Relaxed structures: ZnSnN2

One point defect at a time was put into ZnSnN2: N vacancy (next to 2 Sn and 3 Zn); Zn-on-Sn antisite; H interstitial. The perfect cell has 32 atoms. Its lattice was held, and the atoms relaxed.

A neutral N vacancy (next to 2 Sn and 3 Zn) in ZnSnN2 (P-6m2), 32-atom cell, relaxed in PBEsol (VASP):
{"group": "P3m1", "cell": {"a": 7.261, "c": 8.974}, "sites": [["N", "1a", 0, 0, 0.7674], ["N", "1b", "1/3", "2/3", 0.0019], ["N", "1b", "1/3", "2/3", 0.5127], ["N", "3d", 0.0083, 0.5042, 0.2596], ["N", "3d", 0.3224, 0.1612, 0.5013], ["N", "3d", 0.3308, 0.1654, 0.0277], ["N", "3d", 0.5035, 0.007, 0.751], ["Sn", "1a", 0, 0, 0.4106], ["Sn", "1a", 0, 0, 0.9927], ["Sn", "3d", 0.0016, 0.5008, 0.5034], ["Sn", "3d", 0.5005, 0.0011, 0.9893], ["Zn", "1b", "1/3", "2/3", 0.247], ["Zn", "1b", "1/3", "2/3", 0.7485], ["Zn", "3d", 0.3138, 0.1569, 0.7345], ["Zn", "3d", 0.3851, 0.1925, 0.2507]]}

A neutral Zn-on-Sn antisite in ZnSnN2 (P-6m2), 32-atom cell, relaxed in PBEsol (VASP):
{"group": "P-6m2", "cell": {"a": 7.261, "c": 8.974}, "sites": [["N", "1c", "1/3", "2/3", 0], ["N", "1d", "1/3", "2/3", 0.5], ["N", "2g", 0, 0, 0.2662], ["N", "3j", 0.3262, 0.1631, 0], ["N", "3k", 0.3393, 0.1696, 0.5], ["N", "6n", 0.0006, 0.5003, 0.2503], ["Sn", "1b", 0, 0, 0.5], ["Sn", "3j", 0.5022, 0.0043, 0], ["Sn", "3k", 0.5014, 0.0028, 0.5], ["Zn", "1a", 0, 0, 0], ["Zn", "2h", "1/3", "2/3", 0.2487], ["Zn", "6n", 0.3238, 0.1619, 0.2447]]}

A neutral H interstitial in ZnSnN2 (P-6m2), 32-atom cell, relaxed in PBEsol (VASP):
33
Lattice="7.2608 0 0 -3.6304 6.288 0 0 0 8.9736" pbc="T T T"
N 3.657 0 0.034
N -1.78 3.139 0.198
Zn 3.647 0.005 2.251
N 0.176 2.009 2.251
N 3.511 2.092 2.251
H -0.714 2.523 2.251
Zn 1.818 3.193 2.251
Zn 4.856 3.5 2.251
N 1.821 5.251 2.251
N -1.858 5.368 2.251
Zn 3.602 6.283 2.251
N -1.78 3.139 4.304
N 0.025 0.002 4.536
N 3.657 0 4.469
Sn 3.648 2.084 4.522
N 1.838 3.144 4.536
Sn 1.84 5.241 4.511
Sn -1.783 5.254 4.522
Sn 0.031 2.093 4.567
N -0.02 2.123 6.738
N 3.686 2.102 6.738
Zn -1.807 3.154 6.738
Zn 1.85 3.177 6.738
N -1.779 5.211 6.738
N 1.824 5.25 6.738
Zn 0.045 6.277 6.738
Zn 3.632 6.264 6.738
N 0.025 0.002 8.94
Sn 0.031 2.093 8.909
N 1.838 3.144 8.94
Sn 3.648 2.084 8.954
Sn 1.84 5.241 8.965
Sn -1.783 5.254 8.954
